Relaxed structures: ZnSiCS

In ZnSiCS, one C atom in 7 was replaced by N, P or As. All runs used one cell of 28 atoms, in which the atoms and the lattice relaxed.

ZnSiCS (R3m), relaxed in PBE:
{"group": "R3m", "cell": {"a": 3.5, "c": 18.793}, "sites": [["C", "3a", 0, 0, 0.3792], ["S", "3a", 0, 0, 0.8682], ["Si", "3a", 0, 0, 0.4717], ["Zn", "3a", 0, 0, 0.0309]]}

N substituting for C in ZnSiCS (R3m), 1 in 7, relaxed in PBE:
{"group": "R3", "cell": {"a": 9.283, "c": 18.625}, "sites": [["C", "9b", 0.0472, 0.808, 0.9015], ["C", "9b", 0.1447, 0.4267, 0.2357], ["N", "3a", 0, 0, 0.2453], ["S", "3a", 0, 0, 0.7248], ["S", "9b", 0.0469, 0.8115, 0.3918], ["S", "9b", 0.1453, 0.4307, 0.7249], ["Si", "3a", 0, 0, 0.3345], ["Si", "9b", 0.0476, 0.8118, 0.995], ["Si", "9b", 0.1435, 0.4287, 0.329], ["Zn", "3a", 0, 0, 0.8863], ["Zn", "9b", 0.0505, 0.8122, 0.5539], ["Zn", "9b", 0.1387, 0.4232, 0.8879]]}

P substituting for C in ZnSiCS (R3m), 1 in 7, relaxed in PBE:
{"group": "R3", "cell": {"a": 9.417, "c": 18.842}, "sites": [["C", "9b", 0.041, 0.808, 0.9047], ["C", "9b", 0.145, 0.4365, 0.2378], ["P", "3a", 0, 0, 0.2191], ["S", "3a", 0, 0, 0.7253], ["S", "9b", 0.0454, 0.8107, 0.3903], ["S", "9b", 0.142, 0.4249, 0.7249], ["Si", "3a", 0, 0, 0.333], ["Si", "9b", 0.0485, 0.8101, 0.9971], ["Si", "9b", 0.1407, 0.4327, 0.3301], ["Zn", "3a", 0, 0, 0.8908], ["Zn", "9b", 0.0414, 0.8058, 0.5566], ["Zn", "9b", 0.1127, 0.3906, 0.8859]]}

As substituting for C in ZnSiCS (R3m), 1 in 7, relaxed in PBE:
{"group": "R3", "cell": {"a": 9.415, "c": 20.001}, "sites": [["As", "3a", 0, 0, 0.2109], ["C", "9b", 0.0399, 0.8079, 0.9088], ["C", "9b", 0.1456, 0.4384, 0.242], ["S", "3a", 0, 0, 0.7209], ["S", "9b", 0.0449, 0.8127, 0.3833], ["S", "9b", 0.1407, 0.425, 0.7202], ["Si", "3a", 0, 0, 0.3255], ["Si", "9b", 0.0499, 0.8114, 0.996], ["Si", "9b", 0.1404, 0.4324, 0.3291], ["Zn", "3a", 0, 0, 0.8962], ["Zn", "9b", 0.0404, 0.805, 0.5623], ["Zn", "9b", 0.1059, 0.3823, 0.8904]]}
